Relaxed structures: Ta3Nb

One point defect at a time was put into Ta3Nb: Ta vacancy (next to 4 Nb and 4 Ta); Ta vacancy (next to 8 Ta); Ta-on-Nb antisite. The perfect cell has 32 atoms. Its lattice was held, and the atoms relaxed.

A neutral Ta vacancy (next to 4 Nb and 4 Ta) in Ta3Nb (Fm-3m), 32-atom cell, relaxed in PBEsol:
{"group": "F-43m", "cell": {"a": 13.115}, "sites": [["Nb", "16e", 0.118, 0.118, 0.882], ["Nb", "16e", 0.1278, 0.1278, 0.3722], ["Ta", "4b", 0, 0, 0.5], ["Ta", "4c", 0.25, 0.25, 0.25], ["Ta", "4d", 0.25, 0.25, 0.75], ["Ta", "16e", 0.1185, 0.1185, 0.1185], ["Ta", "16e", 0.1276, 0.1276, 0.6276], ["Ta", "24f", 0, 0, 0.2573], ["Ta", "24g", 0.0002, 0.25, 0.25]]}
